BaSrMn3F10 (C2/m)

The starting structure is that of Ba2Zn3F10 (C2/m), with Zn replaced by Mn, and the Ba on one of its sites replaced by Sr.

Method
VASP relaxed the atoms and the lattice in PBE+U, with PBE PAW potentials (F, Mn_pv, Sr_sv, Ba_sv_GW), a 520 eV cutoff, Gaussian smearing of 0.05 eV, U = 3.9 eV on Mn d and 4×4×3 k-points along the computed cell's own vectors. The spins are collinear and spin–orbit coupling is left out, so no moment has an orbital part. An atom's moment is the part within a sphere round it, so the atoms' moments needn't add up to the cell's. In a test, such moments on V to Ni lay typically 0.2 to 0.4 μB from measured ordered moments. In a test, a search of spin orders like the one below ended with antiparallel spins for three in four known antiferromagnets, and with parallel ones for seven in eight ferromagnets.

Computing times, on virtual CPUs of a shared server
Method | k-points | Work | Runs | Total CPU time
PBE+U (VASP) | 4×4×3 | 1 cell of 30 atoms, relaxed | 11 | 24 h
A total includes any relaxation, mostly from another method's geometry, and further runs for band edges, spin states, other properties or references, whose cells and meshes can differ.

A machine-learned potential finds that the relaxed structure, once disturbed, distorts and gains about 13 meV per atom or more. The PBE+U formation energy is against the pure elements, each relaxed by the same method but with no U on Mn. It includes the fitted corrections of Wang et al. (2021) that the Materials Project uses: −0.462 eV for each F and −1.668 eV for each Mn. In a test on known compounds, such values lay typically 0.05 eV per atom from measured enthalpies, and over 0.18 in one case of ten. It doesn't show whether the crystal is stable against other compounds.

Results
Net spin moment of the 30-atom cell: PBE+U gives 0.00 μB
Formation energy: PBE+U gives −3.419 eV/atom
Volume: PBE+U gives 14.94 Å³ per atom

In PBE+U the state given has antiparallel spins that cancel, and a gap at the computed k-points. Its spins started with sizes of 5 μB on Mn. The crystal was first relaxed from a start with parallel spins, and two other patterns of signs were then tried at that geometry. The lower lay 13 meV per atom of Mn below the first state, so it was relaxed in its turn and is the one given. The first had parallel spins, with a net moment of 30.00 μB for this cell. An order that wasn't tried may lie lower. The relaxation kept the symmetry of the atoms and their starting spins. Any distortions of under 0.02 Å were then averaged out.

Structure
The crystal is monoclinic (C2/m). Its 30-atom cell in extended XYZ format, in Å:
30
Lattice="9.4885 -3.15 0.195 9.4885 3.15 0.195 -2.7938 0 7.442" pbc="T T T"
F 0.508 0 5.572
F 15.675 0 2.26
F 11.536 1.474 0.703
F 4.647 -1.474 7.129
F 4.647 1.474 7.129
F 11.536 -1.474 0.703
F 8.092 1.623 3.916
F 8.092 -1.623 3.916
F -0.255 0 1.35
F 16.438 0 6.482
F 8.875 0 1.587
F 7.308 0 6.244
F 3.897 0 2.306
F 12.287 0 5.526
F 4.744 -1.575 0.097
F 4.744 1.575 0.097
F 10.983 1.555 3.767
F 5.2 -1.555 4.065
F 5.2 1.555 4.065
F 10.983 -1.555 3.767
Mn 9.489 1.5 0.195
Mn 9.489 -1.5 0.195
Mn 3.309 0 0.281
Mn 12.875 0 7.551
Mn 0.15 0 3.399
Mn 16.033 0 4.433
Sr 6.486 0 2.529
Sr 9.698 0 5.303
Ba 3.363 0 5.226
Ba 12.82 0 2.606

Spin moments in μB, in the same order of atoms:
PBE+U: 0.00 0.00 0.04 −0.04 0.00 0.00 0.00 0.00 −0.02 0.02 0.00 0.00 0.02 −0.02 0.00 0.00 −0.02 0.02 0.02 −0.02 4.67 −4.67 4.66 −4.66 −4.67 4.67 0.00 0.00 0.00 0.00